Relaxed structures: Ta6CN5

In Ta6CN5, every N atom was replaced by P or As. Each began in the structure of Ta6CN5, and the atoms and the lattice relaxed within its symmetry.

Ta6CN5 (Amm2), relaxed in r2SCAN (VASP):
{"group": "Amm2", "cell": {"a": 5.829, "b": 9.107, "c": 5.213}, "sites": [["C", "2a", 0, 0, 0.3916], ["N", "2b", 0.5, 0, 0.3912], ["N", "4d", 0, 0.1963, 0.8064], ["N", "4e", 0.5, 0.1945, 0.8051], ["Ta", "2a", 0, 0, 0.9943], ["Ta", "2b", 0.5, 0, 0.9998], ["Ta", "8f", 0.2481, 0.1662, 0.5]]}

Ta6CN5 (Amm2), relaxed in PBEsol (VASP):
{"group": "Amm2", "cell": {"a": 5.798, "b": 9.063, "c": 5.185}, "sites": [["C", "2a", 0, 0, 0.3931], ["N", "2b", 0.5, 0, 0.3927], ["N", "4d", 0, 0.1969, 0.8055], ["N", "4e", 0.5, 0.1952, 0.8046], ["Ta", "2a", 0, 0, 0.994], ["Ta", "2b", 0.5, 0, 0.9999], ["Ta", "8f", 0.2485, 0.1663, 0.5]]}

Ta6CN5 (Amm2), relaxed in optPBE-vdW (VASP):
{"group": "Amm2", "cell": {"a": 5.867, "b": 9.171, "c": 5.248}, "sites": [["C", "2a", 0, 0, 0.3919], ["N", "2b", 0.5, 0, 0.3913], ["N", "4d", 0, 0.1963, 0.8064], ["N", "4e", 0.5, 0.1946, 0.805], ["Ta", "2a", 0, 0, 0.9945], ["Ta", "2b", 0.5, 0, 0.9998], ["Ta", "8f", 0.2482, 0.1662, 0.4999]]}

Ta6CP5 (Amm2), unstable to distortion according to a learned potential, relaxed in PBEsol (VASP):
{"group": "Amm2", "cell": {"a": 6.362, "b": 10.289, "c": 6.054}, "sites": [["C", "2a", 0, 0, 0.4084], ["P", "2b", 0.5, 0, 0.3752], ["P", "4d", 0, 0.1833, 0.8143], ["P", "4e", 0.5, 0.1982, 0.7913], ["Ta", "2a", 0, 0, 0.0602], ["Ta", "2b", 0.5, 0, 0.9913], ["Ta", "8f", 0.2364, 0.1562, 0.4884]]}

Ta6CP5 (Amm2), unstable to distortion according to a learned potential, relaxed in optPBE-vdW (VASP):
{"group": "Amm2", "cell": {"a": 6.441, "b": 10.464, "c": 6.13}, "sites": [["C", "2a", 0, 0, 0.4054], ["P", "2b", 0.5, 0, 0.3739], ["P", "4d", 0, 0.1836, 0.8156], ["P", "4e", 0.5, 0.1973, 0.7927], ["Ta", "2a", 0, 0, 0.0582], ["Ta", "2b", 0.5, 0, 0.991], ["Ta", "8f", 0.236, 0.1555, 0.4887]]}

Ta6CAs5 (Amm2), unstable to distortion according to a learned potential, relaxed in PBEsol (VASP):
{"group": "Amm2", "cell": {"a": 6.788, "b": 8.407, "c": 7.122}, "sites": [["As", "2b", 0.5, 0, 0.4056], ["As", "4d", 0, 0.1451, 0.7746], ["As", "4e", 0.5, 0.1783, 0.7576], ["C", "2a", 0, 0, 0.4162], ["Ta", "2a", 0, 0, 0.1203], ["Ta", "2b", 0.5, 0, 0.0564], ["Ta", "8f", 0.2178, 0.1865, 0.4843]]}

Ta6CAs5 (Amm2), unstable to distortion according to a learned potential, relaxed in optPBE-vdW (VASP):
{"group": "Amm2", "cell": {"a": 6.855, "b": 8.568, "c": 7.263}, "sites": [["As", "2b", 0.5, 0, 0.3997], ["As", "4d", 0, 0.1462, 0.7765], ["As", "4e", 0.5, 0.1786, 0.7584], ["C", "2a", 0, 0, 0.4141], ["Ta", "2a", 0, 0, 0.1203], ["Ta", "2b", 0.5, 0, 0.0525], ["Ta", "8f", 0.217, 0.1854, 0.4859]]}
